Computed properties of Zr2SSe3 (Pmn21)

The starting structure is a calculated one from the Open Quantum Materials Database.

Method
HSE06+D3: hybrid DFT (VASP), gave the structure
r2SCAN+D3(BJ): meta-GGA DFT (our DFT code), relaxed for itself
PET-MAD-S 1.6+D3(BJ): machine-learned potential, relaxed for itself

Computing times, on virtual CPUs of a shared AMD EPYC server
Method | k-points | One run
HSE06+D3 (VASP) | 5×3×2 | not given
r2SCAN+D3(BJ) (our DFT code) | 7×4×2 | 1.7 min on 1 CPU
mBEEF (VASP) | 7×4×2 | not given
r2SCAN+rVV10 (our DFT code) | 7×4×2 | 66 s on 1 CPU
HSEsol (our DFT code) | 4×3×1 | 80 s on 1 CPU
PET-MAD-S 1.6+D3(BJ) | n/a | under 1 s on 1 CPU
One run is the wall time to compute the 12-atom cell from scratch, at fixed geometry with those k-points, plus any analysis of its bands, orbitals and charges, which differs between methods. Semilocal runs correct the energies, forces and stresses of HSE06+D3 (VASP) for a coarse k-mesh, and a single run's time leaves them out.

The formation energy's elemental references include the S8 molecule. HSE06+D3 (VASP): In tests on layered crystals, this functional mostly had a layer's own lattice within 1%, but put the layers 2 to 3% too far apart. The HSE06+D3 k-mesh is coarse, which can put its gap about 0.05 eV off.

Properties
Property | HSE06+D3 | r2SCAN+D3(BJ) | PET-MAD-S 1.6+D3(BJ)
Band gap (eV) | 1.19 | 0.82 | n/a
Formation energy (eV/atom) | n/a | −1.648 | −1.651
Volume per atom (Å³) | 25.71 | 25.25 | 25.07
Bulk modulus (GPa) | n/a | n/a | 36
Harmonic-mean electron mass (m_e) | n/a | 0.636 | n/a

In HSE06+D3 the gap is indirect; the valence edge is mainly Se p. LDA in the program VASP disagrees on the band gap, giving 0.39 eV. Local-orbital rev-vdW-DF2 in the program CP2K disagrees on the band gap, giving 0.47 eV.

Stability
At 0 K, rVV10 in our DFT code finds no imaginary vibration at the zone centre.

Structure
data_Zr2SSe3
_symmetry_space_group_name_H-M 'Pmn21'
_symmetry_Int_Tables_number 31
_cell_length_a 3.746
_cell_length_b 6.486
_cell_length_c 12.701
_cell_angle_alpha 90
_cell_angle_beta 90
_cell_angle_gamma 90
loop_
_atom_site_label
_atom_site_fract_x
_atom_site_fract_y
_atom_site_fract_z
S1 0 0.0837 0.6064
Se1 0 0.4159 0.1213
Se2 0 0.7485 0.872
Se3 0 0.7499 0.3729
Zr1 0 0.0803 0.9982
Zr2 0 0.4148 0.4974